Computed properties of RuCo2PdSi8 (P4/mmm)

This crystal was modelled from RuCo2NiSi8 (P4/mmm; itself made from CoSi2 by substitution) by replacing Ni by Pd.

PBEsol: plane-wave DFT (VASP), gave the structure
SevenNet-l3i5: machine-learned potential, relaxed for itself

Computing times, on virtual CPUs of a shared server
Method | k-points | One run
PBEsol (VASP) | 6×6×6 | 2.4 min on 1 CPU
SCAN (VASP) | 6×6×6 | 6.6 min on 2 CPUs
SevenNet-l3i5 | n/a | 1 s on 1 CPU
One run is the wall time to compute the 12-atom cell from scratch, at fixed geometry with those k-points, plus any analysis of its bands, orbitals and charges, which differs between methods.

The density of states is a broadened average over interpolated bands, and can be 20% or more from the value at the Fermi level itself. The properties listed below are for a state with no moment on Co.

data_RuCo2PdSi8
_symmetry_space_group_name_H-M 'P4/mmm'
_symmetry_Int_Tables_number 123
_cell_length_a 5.319
_cell_length_b 5.319
_cell_length_c 5.844
_cell_angle_alpha 90
_cell_angle_beta 90
_cell_angle_gamma 90
loop_
_atom_site_label
_atom_site_fract_x
_atom_site_fract_y
_atom_site_fract_z
Si1 0.2537 0.2537 0.2741
Co1 0 0.5 0.5
Pd1 0 0 0
Ru1 0.5 0.5 0

Property | PBEsol | SevenNet-l3i5
Formation energy (eV/atom) | −0.476 | −0.426
Volume per atom (Å³) | 13.78 | 14.06
Bulk modulus (GPa) | n/a | 160
Density of states within 0.4 eV of E_F (states/eV per atom) | 0.30 | n/a

It has no band gap in PBEsol.

At 0 K, SevenNet-l3i5 finds it unstable, with imaginary vibration at the zone centre (down to 34i cm⁻¹).